CsPdO6Br (P312)

CsPdO6Br was built from CsPdO6I (P312) by replacing I by Br.

Method
Structure relaxed by r2SCAN in the program VASP. Also run on that structure: the hybrid HSE06 (Quantum ESPRESSO). Relaxed separately: PBEsol (VASP) and the machine-learned potential SevenNet-l3i5.

Computing times, on virtual CPUs of a shared AMD EPYC server
Method | k-points | One run
r2SCAN (VASP) | 6×6×4 | not given
PBEsol (VASP) | 6×6×4 | not given
MS2 (GPAW) | 6×6×4 | 9.7 min on 4 CPUs
HSE06 (Quantum ESPRESSO) | 3×3×2 | not given
DD-r2SCANH (VASP) | 3×3×2 | not given
SevenNet-l3i5 | n/a | under 1 s on 1 CPU
PBEsol+DMFT (w2dynamics) | 8×8×6 | not given
One run is the wall time to compute the 9-atom cell from scratch, at fixed geometry with those k-points, plus any analysis of its bands, orbitals and charges, which differs between methods. One run of DD-r2SCANH (VASP) leaves out the run for its permittivity. DMFT's k-points and times are for primitive cells, which can have fewer atoms, and one run covers its bands and all the iterations of its loop.

The formation energy's elemental references include the Br2 molecule.

Properties
Property | r2SCAN | HSE06 | PBEsol | SevenNet-l3i5
Band gap (eV) | 1.82 | 3.02 | 1.38 | n/a
Formation energy (eV/atom) | −0.359 | n/a | −0.430 | −0.276
Volume per atom (Å³) | 16.51 | n/a | 16.28 | 17.48
Mean static permittivity | n/a | n/a | 8.9 | n/a
Bulk modulus (GPa) | 59 | n/a | 57 | 45
Harmonic-mean electron mass (m_e) | 1.567 | n/a | 1.510 | n/a

In r2SCAN the gap is nearly direct; the valence edge is mainly O p. In Quantum ESPRESSO, PBEsol gives a formation energy of −0.368 eV/atom (while in VASP it gives −0.430 eV/atom). TASK in the program GPAW has no result, as it didn't converge within the allowed steps. Dynamical mean-field theory (PBEsol+DMFT in w2dynamics; U = 5.2 eV and J = 0.7 eV on Pd d; a static U of 3 eV on Br p and 8 eV on O p) describes the paramagnet at 600 K. Such results depend on U and J, and a gap is typically 0.6 eV off. The paramagnet is an insulator, whose states are 30% Pd d just below the gap and 46% just above. It has a gap of about 2.5 eV and no large unscreened d moment.

Stability
At 0 K, PBEsol finds no imaginary vibration at the zone centre.

Structure
The crystal is trigonal (P312). Its primitive cell in POSCAR format:
CsPdO6Br
1.0
5.0165 0 0
-2.5083 4.3445 0
0 0 6.8171
O Pd Br Cs
6 1 1 1
Direct
0.3823 0.0267 0.6529
0.9733 0.3556 0.6529
0.6444 0.6177 0.6529
0.9733 0.6177 0.3471
0.6444 0.0267 0.3471
0.3823 0.3556 0.3471
0.3333 0.6667 0.5
0.6667 0.3333 0.5
0 0 0

Cs has 6 O at 3.01 Å; Pd has 6 O at 1.99 Å; Br has 6 O at 1.81 Å.